Relaxed structures: Al

The outermost plane of Al on both faces of a (001) film of Al was replaced by Ni, Ag or In. The film has 5 atoms in its cell. They relaxed, at the in-plane lattice that an earlier step gave it.

A (001) film of Al, about 10 Å thick, relaxed in PBEsol (our DFT code):
5
Lattice="2.8393 0 0 0 2.8393 0 0 0 21.0286" pbc="T T F"
Al 1.42 1.42 6.477
Al 0 0 8.519
Al 1.42 1.42 10.514
Al 0 0 12.509
Al 1.42 1.42 14.551

A (001) film of Al, about 10 Å thick, relaxed in LDA (CP2K):
5
Lattice="2.8393 0 0 0 2.8393 0 0 0 21.0286" pbc="T T F"
Al 1.42 1.42 6.534
Al 0 0 8.547
Al 1.42 1.42 10.514
Al 0 0 12.482
Al 1.42 1.42 14.494

A (001) film of Al, about 10 Å thick, with Ni for the outermost Al, relaxed in PBEsol (our DFT code):
5
Lattice="2.8393 0 0 0 2.8393 0 0 0 21.0773" pbc="T T F"
Ni 1.42 1.42 7.19
Al 0 0 8.459
Al 1.42 1.42 10.539
Al 0 0 12.618
Ni 1.42 1.42 13.887

A (001) film of Al, about 10 Å thick, with Ni for the outermost Al, relaxed in LDA (CP2K):
5
Lattice="2.8393 0 0 0 2.8393 0 0 0 21.0773" pbc="T T F"
Ni 1.42 1.42 7.36
Al 0 0 8.535
Al 1.42 1.42 10.539
Al 0 0 12.542
Ni 1.42 1.42 13.717

A (001) film of Al, about 10 Å thick, with Ag for the outermost Al, relaxed in PBEsol (our DFT code):
5
Lattice="2.8393 0 0 0 2.8393 0 0 0 21.0773" pbc="T T F"
Ag 1.42 1.42 6.651
Al 0 0 8.496
Al 1.42 1.42 10.539
Al 0 0 12.581
Ag 1.42 1.42 14.426

A (001) film of Al, about 10 Å thick, with Ag for the outermost Al, relaxed in LDA (CP2K):
5
Lattice="2.8393 0 0 0 2.8393 0 0 0 21.0773" pbc="T T F"
Ag 1.42 1.42 6.77
Al 0 0 8.568
Al 1.42 1.42 10.539
Al 0 0 12.509
Ag 1.42 1.42 14.307

A (001) film of Al, about 10 Å thick, with In for the outermost Al, relaxed in PBEsol (our DFT code):
5
Lattice="2.8393 0 0 0 2.8393 0 0 0 21.0773" pbc="T T F"
In 1.42 1.42 6.18
Al 0 0 8.584
Al 1.42 1.42 10.539
Al 0 0 12.494
In 1.42 1.42 14.897

A (001) film of Al, about 10 Å thick, with In for the outermost Al, relaxed in LDA (CP2K):
5
Lattice="2.8393 0 0 0 2.8393 0 0 0 21.0773" pbc="T T F"
In 1.42 1.42 6.252
Al 0 0 8.632
Al 1.42 1.42 10.539
Al 0 0 12.445
In 1.42 1.42 14.825
